Relaxed structures: CoCuAl

In CoCuAl, one Cu atom in 8 was replaced by Mn, Ni or Pd. All runs used one cell of 24 atoms, in which the atoms and the lattice relaxed.

Mn substituting for Cu in CoCuAl (F-43m), 1 in 8, spin-polarized, relaxed in PBEsol (Quantum ESPRESSO):
{"group": "F-43m", "cell": {"a": 10.926}, "sites": [["Al", "16e", 0.1237, 0.1237, 0.8763], ["Al", "16e", 0.13, 0.13, 0.37], ["Co", "16e", 0.1163, 0.1163, 0.6163], ["Co", "16e", 0.1247, 0.1247, 0.1247], ["Cu", "4a", 0, 0, 0], ["Cu", "24g", 0.0042, 0.25, 0.75], ["Mn", "4b", 0, 0, 0.5]]}

Pd substituting for Cu in CoCuAl (F-43m), 1 in 8, spin-polarized, relaxed in PBEsol (Quantum ESPRESSO):
{"group": "F-43m", "cell": {"a": 11.003}, "sites": [["Al", "16e", 0.1243, 0.1243, 0.8757], ["Al", "16e", 0.1285, 0.1285, 0.3715], ["Co", "16e", 0.1248, 0.1248, 0.1248], ["Co", "16e", 0.1305, 0.1305, 0.6305], ["Cu", "4a", 0, 0, 0], ["Cu", "24g", 0.0002, 0.25, 0.25], ["Pd", "4b", 0, 0, 0.5]]}
